Relaxed structures: Mo3Sn

In Mo3Sn, one Mo atom in 24 was replaced by Sc or Ge. All runs used one cell of 32 atoms, in which the atoms and the lattice relaxed.

Mo3Sn (Pm-3n), relaxed in HSEsol:
{"group": "Pm-3n", "cell": {"a": 5.034}, "sites": [["Mo", "6d", 0, 0.25, 0.5], ["Sn", "2a", 0, 0, 0]]}

Sc substituting for Mo in Mo3Sn (Pm-3n), 1 in 24, relaxed in r2SCAN:
{"group": "I-4m2", "cell": {"a": 10.214, "c": 10.208}, "sites": [["Mo", "2a", 0, 0, 0], ["Mo", "2b", 0, 0, 0.5], ["Mo", "2c", 0, 0.5, 0.25], ["Mo", "4e", 0, 0, 0.2507], ["Mo", "4f", 0, 0.5, 0.0048], ["Mo", "16j", 0.1254, 0.25, 0.125], ["Mo", "16j", 0.1256, 0.2484, 0.6236], ["Sc", "2d", 0, 0.5, 0.75], ["Sn", "8i", 0, 0.2501, 0.3743], ["Sn", "8i", 0, 0.2503, 0.8749]]}

Sc substituting for Mo in Mo3Sn (Pm-3n), 1 in 24, relaxed in PBEsol:
{"group": "I-4m2", "cell": {"a": 10.151, "c": 10.144}, "sites": [["Mo", "2a", 0, 0, 0], ["Mo", "2b", 0, 0, 0.5], ["Mo", "2c", 0, 0.5, 0.25], ["Mo", "4e", 0, 0, 0.2506], ["Mo", "4f", 0, 0.5, 0.0041], ["Mo", "16j", 0.1254, 0.25, 0.125], ["Mo", "16j", 0.1255, 0.2484, 0.6236], ["Sc", "2d", 0, 0.5, 0.75], ["Sn", "8i", 0, 0.2502, 0.3744], ["Sn", "8i", 0, 0.2505, 0.8748]]}

Sc substituting for Mo in Mo3Sn (Pm-3n), 1 in 24, relaxed in r2SCAN+D3(BJ)-ATM:
{"group": "I-4m2", "cell": {"a": 10.186, "c": 10.178}, "sites": [["Mo", "2a", 0, 0, 0], ["Mo", "2b", 0, 0, 0.5], ["Mo", "2c", 0, 0.5, 0.25], ["Mo", "4e", 0, 0, 0.2507], ["Mo", "4f", 0, 0.5, 0.0046], ["Mo", "16j", 0.1255, 0.25, 0.1249], ["Mo", "16j", 0.1257, 0.2485, 0.6236], ["Sc", "2d", 0, 0.5, 0.75], ["Sn", "8i", 0, 0.2501, 0.3743], ["Sn", "8i", 0, 0.2504, 0.8748]]}

Sc substituting for Mo in Mo3Sn (Pm-3n), 1 in 24, relaxed in HSE06:
{"group": "I-4m2", "cell": {"a": 10.161, "c": 10.151}, "sites": [["Mo", "2a", 0, 0, 0], ["Mo", "2b", 0, 0, 0.5], ["Mo", "2c", 0, 0.5, 0.25], ["Mo", "4e", 0, 0, 0.2508], ["Mo", "4f", 0, 0.5, 0.0053], ["Mo", "16j", 0.1255, 0.2501, 0.1251], ["Mo", "16j", 0.1258, 0.2484, 0.6237], ["Sc", "2d", 0, 0.5, 0.75], ["Sn", "8i", 0, 0.25, 0.3745], ["Sn", "8i", 0, 0.2503, 0.8751]]}

Ge substituting for Mo in Mo3Sn (Pm-3n), 1 in 24, relaxed in r2SCAN:
{"group": "I-4m2", "cell": {"a": 10.239, "c": 10.128}, "sites": [["Ge", "2d", 0, 0.5, 0.75], ["Mo", "2a", 0, 0, 0], ["Mo", "2b", 0, 0, 0.5], ["Mo", "2c", 0, 0.5, 0.25], ["Mo", "4e", 0, 0, 0.2514], ["Mo", "4f", 0, 0.5, 0.5047], ["Mo", "16j", 0.1254, 0.2494, 0.1249], ["Mo", "16j", 0.1268, 0.2456, 0.624], ["Sn", "8i", 0, 0.25, 0.8747], ["Sn", "8i", 0, 0.253, 0.3754]]}

Ge substituting for Mo in Mo3Sn (Pm-3n), 1 in 24, relaxed in PBEsol:
{"group": "I-4m2", "cell": {"a": 10.174, "c": 10.078}, "sites": [["Ge", "2d", 0, 0.5, 0.75], ["Mo", "2a", 0, 0, 0], ["Mo", "2b", 0, 0, 0.5], ["Mo", "2c", 0, 0.5, 0.25], ["Mo", "4e", 0, 0, 0.2514], ["Mo", "4f", 0, 0.5, 0.5043], ["Mo", "16j", 0.1253, 0.2495, 0.1249], ["Mo", "16j", 0.1265, 0.2459, 0.6239], ["Sn", "8i", 0, 0.2499, 0.8748], ["Sn", "8i", 0, 0.2528, 0.3754]]}

Ge substituting for Mo in Mo3Sn (Pm-3n), 1 in 24, relaxed in r2SCAN+D3(BJ)-ATM:
{"group": "I-4m2", "cell": {"a": 10.209, "c": 10.104}, "sites": [["Ge", "2d", 0, 0.5, 0.75], ["Mo", "2a", 0, 0, 0], ["Mo", "2b", 0, 0, 0.5], ["Mo", "2c", 0, 0.5, 0.25], ["Mo", "4e", 0, 0, 0.2514], ["Mo", "4f", 0, 0.5, 0.5046], ["Mo", "16j", 0.1254, 0.2494, 0.1249], ["Mo", "16j", 0.1267, 0.2458, 0.624], ["Sn", "8i", 0, 0.2501, 0.8747], ["Sn", "8i", 0, 0.253, 0.3754]]}

Ge substituting for Mo in Mo3Sn (Pm-3n), 1 in 24, relaxed in HSE06:
{"group": "I-4m2", "cell": {"a": 10.191, "c": 10.064}, "sites": [["Ge", "2d", 0, 0.5, 0.75], ["Mo", "2a", 0, 0, 0], ["Mo", "2b", 0, 0, 0.5], ["Mo", "2c", 0, 0.5, 0.25], ["Mo", "4e", 0, 0, 0.2514], ["Mo", "4f", 0, 0.5, 0.5046], ["Mo", "16j", 0.1257, 0.249, 0.1251], ["Mo", "16j", 0.1272, 0.2449, 0.6241], ["Sn", "8i", 0, 0.2506, 0.8749], ["Sn", "8i", 0, 0.2536, 0.3757]]}

Ge substituting for Mo in Mo3Sn (Pm-3n), 1 in 24, relaxed in HSEsol:
{"group": "I-4m2", "cell": {"a": 10.123, "c": 10.003}, "sites": [["Ge", "2d", 0, 0.5, 0.75], ["Mo", "2a", 0, 0, 0], ["Mo", "2b", 0, 0, 0.5], ["Mo", "2c", 0, 0.5, 0.25], ["Mo", "4e", 0, 0, 0.2514], ["Mo", "4f", 0, 0.5, 0.5046], ["Mo", "16j", 0.1256, 0.2491, 0.1251], ["Mo", "16j", 0.127, 0.2451, 0.6241], ["Sn", "8i", 0, 0.2506, 0.8748], ["Sn", "8i", 0, 0.2535, 0.3757]]}
